Relaxed structures: CaMoO3

Biaxial strain was applied to CaMoO3 in the (001) plane. Positive strain is tensile. Indices refer to the conventional cell of the ordered crystal (Cmcm). The atoms and the rest of the lattice relaxed, so that the only stress is the imposed one.

CaMoO3 (Cmcm), -1.5% biaxial strain in the (001) plane, relaxed in PBEsol (VASP):
{"group": "Cmcm", "cell": {"a": 2.869, "b": 10.086, "c": 7.468}, "sites": [["Ca", "4c", 0, 0.2445, 0.75], ["Mo", "4b", 0, 0.5, 0], ["O", "4c", 0, 0.4455, 0.25], ["O", "8f", 0, 0.1397, 0.056]]}

CaMoO3 (Cmcm), -3% biaxial strain in the (001) plane, relaxed in PBEsol (VASP):
{"group": "Cmcm", "cell": {"a": 2.825, "b": 9.932, "c": 7.522}, "sites": [["Ca", "4c", 0, 0.2441, 0.75], ["Mo", "4b", 0, 0.5, 0], ["O", "4c", 0, 0.447, 0.25], ["O", "8f", 0, 0.1419, 0.0558]]}

CaMoO3 (Cmcm), -4.5% biaxial strain in the (001) plane, relaxed in PBEsol (VASP):
{"group": "Cmcm", "cell": {"a": 2.782, "b": 9.779, "c": 7.584}, "sites": [["Ca", "4c", 0, 0.2438, 0.75], ["Mo", "4b", 0, 0.5, 0], ["O", "4c", 0, 0.4487, 0.25], ["O", "8f", 0, 0.1442, 0.0556]]}

CaMoO3 (Cmcm), -4.5% biaxial strain in the (001) plane, other dimensions held, relaxed in PBEsol (VASP):
{"group": "Cmcm", "cell": {"a": 2.782, "b": 9.779, "c": 7.42}, "sites": [["Ca", "4c", 0, 0.2434, 0.75], ["Mo", "4b", 0, 0.5, 0], ["O", "4c", 0, 0.447, 0.25], ["O", "8f", 0, 0.144, 0.056]]}
